InGaSbN3 (I4mm)

InGaSbN3 was modelled from InGaAlN3 (I4mm; itself made from InN by substitution) by replacing Al by Sb.

How was it computed?
Structure relaxed by PBE in a DFT program. Relaxed separately: r2SCAN.

Computing times, on virtual CPUs of a shared Intel Xeon (Granite Rapids) server
Method | k-points | One run
PBE | 12×12×12 | 94 s on 1 CPU
r2SCAN | 12×12×12 | 2.4 min on 1 CPU
One run is the wall time to compute the 6-atom cell from scratch, at fixed geometry with those k-points, plus any analysis of its bands, orbitals and charges, which differs between methods.

A machine-learned potential finds that this structure, once disturbed, distorts and gains at least 170 meV per atom. The density of states is a broadened average over interpolated bands, and can be 20% or more from the value at the Fermi level itself.

Where are the atoms?
The crystal is tetragonal (I4mm). Its primitive cell in extended XYZ format, in Å:
6
Lattice="0 -3.2453 0 -3.2453 0 0 1.6226 -1.6226 -7.7516" pbc="T T T"
N 0 -3.245 -2.91
N -1.623 -1.623 -5.359
N -1.623 -1.623 -0.12
Sb 0 -3.245 -5.051
Ga -1.623 -1.623 -7.505
In -1.623 -1.623 -2.31

What does the calculation predict?
Property | PBE | r2SCAN
Formation energy (eV/atom) | 0.537 | n/a
Volume per atom (Å³) | 13.61 | 13.21
Density of states at E_F (states/eV per atom) | 0.23 | 0.21

It has no band gap in PBE. The machine-learned potential SevenNet-0 has no result, as it relaxes the crystal to another structure.

What is known of its stability?
In PBE it is unstable against its elements.